Relaxed structures: LiNbO2

The Li and Nb atoms of LiNbO2 were arranged in different patterns on the sites that they share. All patterns used one cell of 16 atoms with 8 of these sites, and the atoms and the lattice relaxed.

LiNbO2 (P3m1), unstable to distortion according to a learned potential, relaxed in PBEsol (VASP):
{"group": "P3m1", "cell": {"a": 2.886, "c": 21.76}, "sites": [["Li", "1a", 0, 0, 0.2483], ["Li", "1a", 0, 0, 0.4875], ["Li", "1a", 0, 0, 0.9939], ["Li", "1b", "1/3", "2/3", 0.9058], ["Nb", "1a", 0, 0, 0.754], ["Nb", "1b", "1/3", "2/3", 0.371], ["Nb", "1c", "2/3", "1/3", 0.1318], ["Nb", "1c", "2/3", "1/3", 0.6106], ["O", "1b", "1/3", "2/3", 0.0754], ["O", "1b", "1/3", "2/3", 0.1929], ["O", "1b", "1/3", "2/3", 0.5504], ["O", "1b", "1/3", "2/3", 0.6728], ["O", "1c", "2/3", "1/3", 0.3112], ["O", "1c", "2/3", "1/3", 0.4323], ["O", "1c", "2/3", "1/3", 0.8126], ["O", "1c", "2/3", "1/3", 0.9492]]}

LiNbO2 (P-6m2), unstable to distortion according to a learned potential, relaxed in PBEsol (VASP):
{"group": "P-6m2", "cell": {"a": 2.86, "c": 22.342}, "sites": [["Li", "1e", "2/3", "1/3", 0], ["Li", "1f", "2/3", "1/3", 0.5], ["Li", "2g", 0, 0, 0.0981], ["Nb", "2g", 0, 0, 0.3778], ["Nb", "2h", "1/3", "2/3", 0.2399], ["O", "2h", "1/3", "2/3", 0.0593], ["O", "2h", "1/3", "2/3", 0.4391], ["O", "2i", "2/3", "1/3", 0.1845], ["O", "2i", "2/3", "1/3", 0.3031]]}

LiNbO2 (P-3m1), unstable to distortion according to a learned potential, relaxed in PBEsol (VASP):
{"group": "P-3m1", "cell": {"a": 2.913, "c": 22.725}, "sites": [["Li", "2c", 0, 0, 0.2277], ["Li", "2d", "1/3", "2/3", 0.1506], ["Nb", "1a", 0, 0, 0], ["Nb", "1b", 0, 0, 0.5], ["Nb", "2d", "1/3", "2/3", 0.6322], ["O", "2d", "1/3", "2/3", 0.3143], ["O", "2d", "1/3", "2/3", 0.4302], ["O", "2d", "1/3", "2/3", 0.8115], ["O", "2d", "1/3", "2/3", 0.9468]]}
